Computed properties of CoNi2Zn (P4/mmm)

The starting structure is a calculated one from the Alexandria database (agm004017471).

The geometry is from PBEsol (VASP, 450 eV cutoff) under symmetry constraints. Single-point runs followed with the hybrid HSE06 (VASP). Values from the machine-learned potential PET-OMat-S and r2SCAN (VASP) follow a separate relaxation.

Computing times, on virtual CPUs of a shared AMD EPYC server
Method | k-points | One run
PBEsol (VASP) | 14×14×5 | not given
r2SCAN (VASP) | 14×14×5 | not given
MS-B86bl (VASP) | 14×14×5 | not given
HSE06 (VASP) | 14×14×6 | not given
RPA@PBEsol (VASP) | n/a | not given
PET-OMat-S | n/a | under 1 s on 1 CPU
PBEsol+DMFT (w2dynamics) | 26×26×10 | 13 min on 8 CPUs
One run is the wall time to compute the 4-atom cell from scratch, at fixed geometry with those k-points, plus any analysis of its bands, orbitals and charges, which differs between methods. HSE06 (VASP) takes its exact exchange from every second k-point along each axis. The RPA's time for a cell covers about twenty starts of its program, on the primitive cell and several k-meshes, which count as one run. DMFT's k-points and times are for primitive cells, which can have fewer atoms, and one run covers its bands and all the iterations of its loop.

HSE06 tends to make a metal's bands too wide and its moments too large, so a GGA is often nearer to measurement. The density of states is a broadened average over interpolated bands, and can be 20% or more from the value at the Fermi level itself. Bulk CoNi2Zn was computed with parallel spins. At its relaxed geometry under PBEsol, the lower of two antiparallel starts ends within 15 meV per magnetic atom, so the true order is left open.

The crystal is tetragonal (P4/mmm). Its primitive cell in JSON:
{"lattice_angstrom": [[2.5195, 0.0, 0.0], [0.0, 2.5195, 0.0], [0.0, 0.0, 6.8939]], "species": ["Co", "Ni", "Ni", "Zn"], "fractional": [[0.0, 0.0, 0.0], [0.5, 0.5, 0.2397], [0.5, 0.5, 0.7603], [0.0, 0.0, 0.5]]}

At 0 K, PBEsol finds no imaginary vibration at the zone centre. The RPA's numerical error is about 5 meV per atom in a crystal with a clear gap and 15 in one without (40 in a magnetic metal), or at times three times that, so it doesn't resolve smaller differences. Its formation energies count from magnetic elements whose own energies can be 0.1 to 0.2 eV per atom off. In RPA@PBEsol (VASP), at the PBEsol geometry and so with some strain energy, this crystal's formation energy from the elements is −0.102 eV/atom.

Formation energy (eV/atom): PBEsol gives −0.100, PET-OMat-S gives −0.094
Spin moment per atom (μB): PBEsol gives 0.61, HSE06 gives 0.72, r2SCAN gives 0.71
Volume per atom (Å³): PBEsol gives 10.94, PET-OMat-S gives 11.44, r2SCAN gives 11.13
Bulk modulus (GPa): PBEsol gives 196, PET-OMat-S gives 173
Density of states at E_F (states/eV per atom): PBEsol gives 0.88, HSE06 gives 0.27, r2SCAN gives 0.66
Shear modulus (GPa): PBEsol gives 91, PET-OMat-S gives 77
Debye temperature from elasticity (K): PBEsol gives 473, PET-OMat-S gives 437

It has no band gap in PBEsol, and the states at the Fermi level are mainly Ni d and Co d. It has none in HSE06 either. Dynamical mean-field theory (PBEsol+DMFT in w2dynamics; U = 7.3 eV and J = 0.88 eV on Co d; U = 8.5 eV and J = 0.93 eV on Ni d) describes the paramagnet at 600 K. Such results depend on U and J. The paramagnet is a metal whose quasiparticles are damped, so its mass enhancement is rough. It has a mass enhancement of 2.5 and unscreened d moments of up to 1.1 μB.